Relaxed structures: BaMg2SeS2

A uniaxial stress strained BaMg2SeS2 along [001]. Positive strain is tensile. Indices refer to the conventional cell of the ordered crystal (Immm). The atoms and the rest of the lattice relaxed, so that the only stress is the imposed one.

BaMg2SeS2 (Immm), relaxed in LDA (GPAW):
{"group": "Immm", "cell": {"a": 4.042, "b": 5.182, "c": 13.118}, "sites": [["Ba", "2a", 0, 0, 0], ["Mg", "4i", 0, 0, 0.3044], ["S", "4j", 0, 0.5, 0.3035], ["Se", "2c", 0, 0, 0.5]]}

BaMg2SeS2 (Immm), relaxed in optB88-vdW (CP2K):
{"group": "Immm", "cell": {"a": 4.158, "b": 5.342, "c": 13.472}, "sites": [["Ba", "2a", 0, 0, 0], ["Mg", "4i", 0, 0, 0.3035], ["S", "4j", 0, 0.5, 0.3022], ["Se", "2c", 0, 0, 0.5]]}

BaMg2SeS2 (Immm), -3% uniaxial strain along [001], relaxed in r2SCAN (our DFT code):
{"group": "Immm", "cell": {"a": 4.168, "b": 5.318, "c": 12.905}, "sites": [["Ba", "2a", 0, 0, 0], ["Mg", "4i", 0, 0, 0.3035], ["S", "4j", 0, 0.5, 0.3], ["Se", "2c", 0, 0, 0.5]]}

BaMg2SeS2 (Immm), -3% uniaxial strain along [001], relaxed in PBEsol (our DFT code):
{"group": "Immm", "cell": {"a": 4.112, "b": 5.266, "c": 12.863}, "sites": [["Ba", "2a", 0, 0, 0], ["Mg", "4i", 0, 0, 0.3032], ["S", "4j", 0, 0.5, 0.3033], ["Se", "2c", 0, 0, 0.5]]}

BaMg2SeS2 (Immm), -3% uniaxial strain along [001], relaxed in LDA (GPAW):
{"group": "Immm", "cell": {"a": 4.083, "b": 5.216, "c": 12.724}, "sites": [["Ba", "2a", 0, 0, 0], ["Mg", "4i", 0, 0, 0.3032], ["S", "4j", 0, 0.5, 0.3026], ["Se", "2c", 0, 0, 0.5]]}

BaMg2SeS2 (Immm), -3% uniaxial strain along [001], relaxed in optB88-vdW (CP2K):
{"group": "Immm", "cell": {"a": 4.188, "b": 5.383, "c": 13.069}, "sites": [["Ba", "2a", 0, 0, 0], ["Mg", "4i", 0, 0, 0.3032], ["S", "4j", 0, 0.5, 0.3013], ["Se", "2c", 0, 0, 0.5]]}

BaMg2SeS2 (Immm), -1.5% uniaxial strain along [001], relaxed in r2SCAN (our DFT code):
{"group": "Immm", "cell": {"a": 4.15, "b": 5.297, "c": 13.105}, "sites": [["Ba", "2a", 0, 0, 0], ["Mg", "4i", 0, 0, 0.304], ["S", "4j", 0, 0.5, 0.3004], ["Se", "2c", 0, 0, 0.5]]}

BaMg2SeS2 (Immm), -1.5% uniaxial strain along [001], relaxed in PBEsol (our DFT code):
{"group": "Immm", "cell": {"a": 4.092, "b": 5.247, "c": 13.062}, "sites": [["Ba", "2a", 0, 0, 0], ["Mg", "4i", 0, 0, 0.3038], ["S", "4j", 0, 0.5, 0.3037], ["Se", "2c", 0, 0, 0.5]]}

BaMg2SeS2 (Immm), -1.5% uniaxial strain along [001], relaxed in LDA (GPAW):
{"group": "Immm", "cell": {"a": 4.061, "b": 5.2, "c": 12.92}, "sites": [["Ba", "2a", 0, 0, 0], ["Mg", "4i", 0, 0, 0.3039], ["S", "4j", 0, 0.5, 0.3031], ["Se", "2c", 0, 0, 0.5]]}

BaMg2SeS2 (Immm), -1.5% uniaxial strain along [001], relaxed in optB88-vdW (CP2K):
{"group": "Immm", "cell": {"a": 4.172, "b": 5.363, "c": 13.271}, "sites": [["Ba", "2a", 0, 0, 0], ["Mg", "4i", 0, 0, 0.3033], ["S", "4j", 0, 0.5, 0.3018], ["Se", "2c", 0, 0, 0.5]]}

BaMg2SeS2 (Immm), +1.5% uniaxial strain along [001], relaxed in r2SCAN (our DFT code):
{"group": "Immm", "cell": {"a": 4.123, "b": 5.252, "c": 13.504}, "sites": [["Ba", "2a", 0, 0, 0], ["Mg", "4i", 0, 0, 0.3045], ["S", "4j", 0, 0.5, 0.3011], ["Se", "2c", 0, 0, 0.5]]}

BaMg2SeS2 (Immm), +1.5% uniaxial strain along [001], relaxed in PBEsol (our DFT code):
{"group": "Immm", "cell": {"a": 4.06, "b": 5.207, "c": 13.459}, "sites": [["Ba", "2a", 0, 0, 0], ["Mg", "4i", 0, 0, 0.3046], ["S", "4j", 0, 0.5, 0.3043], ["Se", "2c", 0, 0, 0.5]]}

BaMg2SeS2 (Immm), +1.5% uniaxial strain along [001], relaxed in LDA (GPAW):
{"group": "Immm", "cell": {"a": 4.025, "b": 5.163, "c": 13.314}, "sites": [["Ba", "2a", 0, 0, 0], ["Mg", "4i", 0, 0, 0.3047], ["S", "4j", 0, 0.5, 0.3039], ["Se", "2c", 0, 0, 0.5]]}

BaMg2SeS2 (Immm), +1.5% uniaxial strain along [001], relaxed in optB88-vdW (CP2K):
{"group": "Immm", "cell": {"a": 4.147, "b": 5.319, "c": 13.675}, "sites": [["Ba", "2a", 0, 0, 0], ["Mg", "4i", 0, 0, 0.3035], ["S", "4j", 0, 0.5, 0.3026], ["Se", "2c", 0, 0, 0.5]]}

BaMg2SeS2 (Immm), +3% uniaxial strain along [001], relaxed in r2SCAN (our DFT code):
{"group": "Immm", "cell": {"a": 4.114, "b": 5.228, "c": 13.704}, "sites": [["Ba", "2a", 0, 0, 0], ["Mg", "4i", 0, 0, 0.3045], ["S", "4j", 0, 0.5, 0.3014], ["Se", "2c", 0, 0, 0.5]]}

BaMg2SeS2 (Immm), +3% uniaxial strain along [001], relaxed in PBEsol (our DFT code):
{"group": "Immm", "cell": {"a": 4.049, "b": 5.185, "c": 13.658}, "sites": [["Ba", "2a", 0, 0, 0], ["Mg", "4i", 0, 0, 0.3047], ["S", "4j", 0, 0.5, 0.3045], ["Se", "2c", 0, 0, 0.5]]}

BaMg2SeS2 (Immm), +3% uniaxial strain along [001], relaxed in LDA (GPAW):
{"group": "Immm", "cell": {"a": 4.012, "b": 5.143, "c": 13.511}, "sites": [["Ba", "2a", 0, 0, 0], ["Mg", "4i", 0, 0, 0.3049], ["S", "4j", 0, 0.5, 0.3042], ["Se", "2c", 0, 0, 0.5]]}

BaMg2SeS2 (Immm), +3% uniaxial strain along [001], other dimensions held, relaxed in r2SCAN (our DFT code):
{"group": "Immm", "cell": {"a": 4.135, "b": 5.275, "c": 13.704}, "sites": [["Ba", "2a", 0, 0, 0], ["Mg", "4i", 0, 0, 0.3044], ["S", "4j", 0, 0.5, 0.3009], ["Se", "2c", 0, 0, 0.5]]}

BaMg2SeS2 (Immm), +3% uniaxial strain along [001], other dimensions held, relaxed in PBEsol (our DFT code):
{"group": "Immm", "cell": {"a": 4.075, "b": 5.228, "c": 13.658}, "sites": [["Ba", "2a", 0, 0, 0], ["Mg", "4i", 0, 0, 0.3045], ["S", "4j", 0, 0.5, 0.3039], ["Se", "2c", 0, 0, 0.5]]}

BaMg2SeS2 (Immm), +3% uniaxial strain along [001], other dimensions held, relaxed in LDA (GPAW):
{"group": "Immm", "cell": {"a": 4.042, "b": 5.182, "c": 13.511}, "sites": [["Ba", "2a", 0, 0, 0], ["Mg", "4i", 0, 0, 0.3047], ["S", "4j", 0, 0.5, 0.3035], ["Se", "2c", 0, 0, 0.5]]}
